Relaxed structures: WMoC

Films of WMoC with (001) faces were cut to different thicknesses. Each has the bulk's composition, and bare surfaces. Indices refer to the conventional cell of the ordered crystal (P21212). The in-plane lattice was held at the bulk's, and all atoms relaxed.

WMoC (P21212), relaxed in PBEsol:
{"group": "P2_12_12", "cell": {"a": 4.714, "b": 5.177, "c": 6.022}, "sites": [["C", "2a", 0, 0, 0.3716], ["C", "2b", 0, 0.5, 0.1267], ["Mo", "4c", 0.2423, 0.3309, 0.8726], ["W", "4c", 0.2475, 0.8301, 0.6271]]}

The (001) surface of WMoC (P21212), 6.0 Å film, relaxed in PBEsol:
12
Lattice="4.7141 0 0 0 5.1768 0 0 0 17.4901" pbc="T T F"
C 2.357 2.588 6.427
W 3.607 0.997 6.738
W 1.107 4.18 6.738
Mo 1.064 1.714 7.884
Mo 3.65 3.463 7.884
C 2.357 0 7.994
C 0 2.588 9.496
Mo 3.421 0.874 9.607
Mo 1.293 4.303 9.607
W 1.25 1.592 10.753
W 3.464 3.585 10.753
C 0 0 11.063

The (001) surface of WMoC (P21212), 6.0 Å film, relaxed in r2SCAN:
12
Lattice="4.7232 0 0 0 5.2062 0 0 0 17.4901" pbc="T T F"
C 2.362 2.603 6.409
W 3.621 1.018 6.733
W 1.102 4.188 6.733
Mo 1.058 1.727 7.875
Mo 3.665 3.48 7.875
C 2.362 0 7.967
C 0 2.603 9.523
Mo 3.42 0.876 9.615
Mo 1.303 4.33 9.615
W 1.26 1.585 10.757
W 3.463 3.621 10.757
C 0 0 11.081

The (001) surface of WMoC (P21212), 12.0 Å film, relaxed in PBEsol:
24
Lattice="4.7141 0 0 0 5.1768 0 0 0 23.5125" pbc="T T F"
C 2.357 2.588 6.413
W 3.614 1.023 6.728
W 1.1 4.154 6.728
C 2.357 0 7.939
Mo 1.086 1.7 7.915
Mo 3.628 3.477 7.915
Mo 3.471 0.853 9.523
C 0 2.588 9.48
Mo 1.243 4.324 9.523
C 0 0 10.974
W 1.182 1.723 11.003
W 3.533 3.454 11.003
W 3.539 0.865 12.509
C 2.357 2.588 12.539
W 1.176 4.311 12.509
C 2.357 0 14.032
Mo 1.114 1.736 13.99
Mo 3.6 3.441 13.99
Mo 3.443 0.888 15.597
C 0 2.588 15.574
Mo 1.271 4.288 15.597
W 1.257 1.565 16.784
W 3.457 3.611 16.784
C 0 0 17.1

The (001) surface of WMoC (P21212), 12.0 Å film, relaxed in r2SCAN:
24
Lattice="4.7232 0 0 0 5.2062 0 0 0 23.5125" pbc="T T F"
C 2.362 2.603 6.38
W 3.627 1.04 6.704
W 1.096 4.166 6.704
C 2.362 0 7.894
Mo 1.078 1.708 7.887
Mo 3.646 3.498 7.887
Mo 3.471 0.849 9.511
C 0 2.603 9.469
Mo 1.252 4.357 9.511
C 0 0 10.969
W 1.182 1.732 10.998
W 3.541 3.474 10.998
W 3.544 0.871 12.514
C 2.362 2.603 12.543
W 1.18 4.335 12.514
C 2.362 0 14.043
Mo 1.109 1.754 14.002
Mo 3.614 3.452 14.002
Mo 3.439 0.895 15.626
C 0 2.603 15.618
Mo 1.284 4.311 15.626
W 1.266 1.563 16.809
W 3.457 3.643 16.809
C 0 0 17.133

The (001) surface of WMoC (P21212), 18.1 Å film, relaxed in PBEsol:
36
Lattice="4.7141 0 0 0 5.1768 0 0 0 29.535" pbc="T T F"
C 2.357 2.588 6.408
W 3.614 1.023 6.728
W 1.1 4.153 6.728
C 2.357 0 7.937
Mo 1.088 1.701 7.913
Mo 3.626 3.476 7.913
Mo 3.47 0.856 9.522
C 0 2.588 9.478
Mo 1.244 4.321 9.522
C 0 0 10.972
W 1.182 1.724 10.995
W 3.532 3.453 10.995
W 3.546 0.879 12.513
C 2.357 2.588 12.529
W 1.168 4.297 12.513
C 2.357 0 14.003
Mo 1.146 1.716 14.006
Mo 3.568 3.461 14.006
Mo 3.503 0.872 15.529
C 0 2.588 15.532
Mo 1.211 4.305 15.529
C 0 0 17.006
W 1.189 1.709 17.022
W 3.525 3.468 17.022
W 3.539 0.864 18.54
W 1.175 4.313 18.54
C 2.357 2.588 18.563
Mo 1.113 1.732 20.013
Mo 3.601 3.444 20.013
C 2.357 0 20.057
Mo 3.446 0.887 21.622
C 0 2.588 21.598
Mo 1.269 4.289 21.622
W 1.257 1.565 22.807
W 3.457 3.612 22.807
C 0 0 23.127

The (001) surface of WMoC (P21212), 18.1 Å film, relaxed in r2SCAN:
36
Lattice="4.7232 0 0 0 5.2062 0 0 0 29.535" pbc="T T F"
C 2.362 2.603 6.354
W 3.629 1.042 6.684
W 1.094 4.164 6.684
C 2.362 0 7.871
Mo 1.081 1.71 7.865
Mo 3.642 3.497 7.865
C 0 2.603 9.448
Mo 3.469 0.852 9.49
Mo 1.254 4.354 9.49
C 0 0 10.947
W 1.182 1.733 10.97
W 3.541 3.473 10.97
W 3.552 0.887 12.498
C 2.362 2.603 12.514
W 1.172 4.319 12.498
C 2.362 0 13.992
Mo 1.145 1.726 14
Mo 3.578 3.48 14
Mo 3.506 0.877 15.535
C 0 2.603 15.543
Mo 1.217 4.329 15.535
C 0 0 17.021
W 1.19 1.716 17.037
W 3.533 3.49 17.037
W 3.544 0.87 18.565
C 2.362 2.603 18.588
W 1.179 4.336 18.565
Mo 1.107 1.751 20.045
Mo 3.616 3.455 20.045
C 2.362 0 20.087
Mo 3.443 0.893 21.67
C 0 2.603 21.664
Mo 1.281 4.313 21.67
W 1.267 1.561 22.851
W 3.456 3.645 22.851
C 0 0 23.181
